Crystal record: Tl2ZnCl4 (P21)

Tl2ZnCl4 was modelled from Tl2ZnBr4 (P21; itself made from Tl2ZnI4 by substitution) by replacing Br by Cl.

We optimised the atoms and lattice with plane-wave PBE in GPAW, keeping the symmetry. We then ran the hybrid HSE06@PBE (GPAW) on the result. For comparison we relaxed it with the machine-learned potential PET-OMat-S.

Computing times, on virtual CPUs of a shared server
Method | k-points | One run
PBE (GPAW) | 4×4×3 | 5.3 min on 8 CPUs
TPSS (VASP) | 4×4×3 | not given
HSE06@PBE (GPAW) | 2×2×2 | 4.1 min on 4 CPUs
PET-OMat-S | n/a | under 1 s on 1 CPU
One run is the wall time to compute the 14-atom cell from scratch, at fixed geometry with those k-points, plus any analysis of its bands, orbitals and charges, which differs between methods.

Spin-orbit coupling is left out of the properties listed below, though the crystal holds Tl. In PBE, the conduction edge lies off the points of symmetry and was only roughly located, which at times puts the electron mass 10% or more off.

data_Tl2ZnCl4
_symmetry_space_group_name_H-M 'P21'
_symmetry_Int_Tables_number 4
_cell_length_a 7.184
_cell_length_b 7.325
_cell_length_c 9.009
_cell_angle_alpha 90
_cell_angle_beta 109.04
_cell_angle_gamma 90
loop_
_atom_site_label
_atom_site_fract_x
_atom_site_fract_y
_atom_site_fract_z
Zn1 0.2257 0.0226 0.7932
Cl1 0.0044 0.7541 0.2778
Cl2 0.9627 0.2637 0.2602
Cl3 0.4273 0.0471 0.6436
Cl4 0.3992 0.0576 0.0539
Tl1 0.273 0.4816 0.5684
Tl2 0.2108 0.4859 0.0433

Property | Method and value
Band gap (eV) | PBE gives 3.92, HSE06@PBE gives 4.90
Formation energy (eV/atom) | PBE gives −1.140, PET-OMat-S gives −1.278
Volume per atom (Å³) | PBE gives 32.01, PET-OMat-S gives 32.37
Bulk modulus (GPa) | PET-OMat-S gives 8
Harmonic-mean electron mass (m_e) | PBE gives 0.854

In PBE the gap is indirect; the valence edge is mainly Cl p and Tl s; the conduction edge is mainly Tl p. LDA in the program VASP disagrees on the volume per atom, giving 25.65 Å³. Local-orbital PBE in the program SIESTA disagrees on the volume per atom, giving 29.52 Å³.

At 0 K, local-orbital PBE in the program SIESTA finds no imaginary vibration at the zone centre.